Relaxed structures: PdNi3GeSi

In PdNi3GeSi, every Ni atom was replaced by Co, Ir or Pt. Each began in the structure of PdNi3GeSi, and the atoms and the lattice relaxed within its symmetry.

PdPt3GeSi (Pmma), unstable to distortion according to a learned potential, relaxed in r2SCAN (VASP):
{"group": "Pmma", "cell": {"a": 5.623, "b": 3.798, "c": 8.494}, "sites": [["Ge", "2f", 0.25, 0.5, 0.3813], ["Pd", "2f", 0.25, 0.5, 0.7109], ["Pt", "2b", 0, 0.5, 0], ["Pt", "2c", 0, 0, 0.5], ["Pt", "2e", 0.25, 0, 0.1904], ["Si", "2e", 0.25, 0, 0.8898]]}

PdIr3GeSi (Pmma), held on the lattice of PdNi3GeSi, relaxed in PBE (GPAW):
{"group": "Pmma", "cell": {"a": 5.007, "b": 3.699, "c": 8.176}, "sites": [["Ge", "2f", 0.25, 0.5, 0.3716], ["Ir", "2b", 0, 0.5, 0], ["Ir", "2c", 0, 0, 0.5], ["Ir", "2e", 0.25, 0, 0.1879], ["Pd", "2f", 0.25, 0.5, 0.701], ["Si", "2e", 0.25, 0, 0.8816]]}
